Crystal record: Ni2Au2In3Sn3 (P3m1)

The starting structure is that of Au4In3Sn3 (Cm), with 1/2 of the Au replaced by Ni in one ordered arrangement.

We optimised the atoms and lattice with plane-wave PBEsol in VASP, keeping the symmetry. For comparison we relaxed it with the machine-learned potential MACE-MPA-0.

Computing times, on virtual CPUs of a shared server
Method | k-points | One run
PBEsol (VASP) | 8×8×2 | not given
r2SCAN (GPAW) | 8×8×2 | 20 min on 8 CPUs
MACE-MPA-0 | n/a | under 1 s on 1 CPU
One run is the wall time to compute the 10-atom cell from scratch, at fixed geometry with those k-points, plus any analysis of its bands, orbitals and charges, which differs between methods.

The density of states is a broadened average over interpolated bands, and can be 20% or more from the value at the Fermi level itself. The properties listed below are for a state with no moment on Ni. The k-mesh alone can make changes of about 3% in the density of states, so its trend here is hardly resolved.

Property | PBEsol | MACE-MPA-0
Formation energy (eV/atom) | −0.225 | −0.180
Bulk modulus (GPa) | n/a | 70
Density of states within 0.4 eV of E_F (states/eV per atom) | 0.34 | n/a

At 0 K, MACE-MPA-0 finds no imaginary vibration in a supercell of 40 atoms.

The crystal is trigonal (P3m1). Its primitive cell in POSCAR format:
Ni2Au2In3Sn3
1.0
3.6946 -2.1331 0.0132
3.6946 2.1331 0.0132
-0.0464 0 13.0016
Ni In Sn Au
2 3 3 2
Direct
0.3333 0.3333 0.3509
0.6667 0.6667 0.854
0.6667 0.6667 0.4233
0.3333 0.3333 0.5559
0.3333 0.3333 0.9183
0.6667 0.6667 0.0547
0 0 0.7674
0 0 0.2714
0.6667 0.6667 0.653
0.3333 0.3333 0.1511